Relaxed structures: Ba3ZrTi2O9

Hydrostatic pressure was applied to Ba3ZrTi2O9. The atoms and the lattice relaxed at each pressure.

Ba3ZrTi2O9 (Pmm2), at 2.5 GPa, relaxed in PBEsol (VASP):
{"group": "Pmm2", "cell": {"a": 4.036, "b": 11.979, "c": 4.093}, "sites": [["Ba", "1c", 0.5, 0, 0.5867], ["Ba", "2h", 0.5, 0.3247, 0.5802], ["O", "1a", 0, 0, 0.0574], ["O", "1b", 0, 0.5, 0.5706], ["O", "1d", 0.5, 0.5, 0.0689], ["O", "2g", 0, 0.1628, 0.5509], ["O", "2g", 0, 0.3234, 0.0613], ["O", "2h", 0.5, 0.1629, 0.0676], ["Ti", "2g", 0, 0.1625, 0.1017], ["Zr", "1b", 0, 0.5, 0.0732]]}

Ba3ZrTi2O9 (Pmm2), at 5 GPa, relaxed in PBEsol (VASP):
{"group": "Pmm2", "cell": {"a": 4.019, "b": 11.934, "c": 4.063}, "sites": [["Ba", "1c", 0.5, 0, 0.5847], ["Ba", "2h", 0.5, 0.3247, 0.5789], ["O", "1a", 0, 0, 0.0583], ["O", "1b", 0, 0.5, 0.5708], ["O", "1d", 0.5, 0.5, 0.0698], ["O", "2g", 0, 0.1629, 0.554], ["O", "2g", 0, 0.3234, 0.0618], ["O", "2h", 0.5, 0.1629, 0.068], ["Ti", "2g", 0, 0.1625, 0.0992], ["Zr", "1b", 0, 0.5, 0.0728]]}

Ba3ZrTi2O9 (Pmm2), at 10 GPa, relaxed in PBEsol (VASP):
{"group": "Pmm2", "cell": {"a": 3.988, "b": 11.851, "c": 4.013}, "sites": [["Ba", "1c", 0.5, 0, 0.5813], ["Ba", "2h", 0.5, 0.3249, 0.5768], ["O", "1a", 0, 0, 0.0603], ["O", "1b", 0, 0.5, 0.5711], ["O", "1d", 0.5, 0.5, 0.0711], ["O", "2g", 0, 0.1629, 0.5592], ["O", "2g", 0, 0.3235, 0.0631], ["O", "2h", 0.5, 0.163, 0.0687], ["Ti", "2g", 0, 0.1626, 0.0941], ["Zr", "1b", 0, 0.5, 0.0724]]}
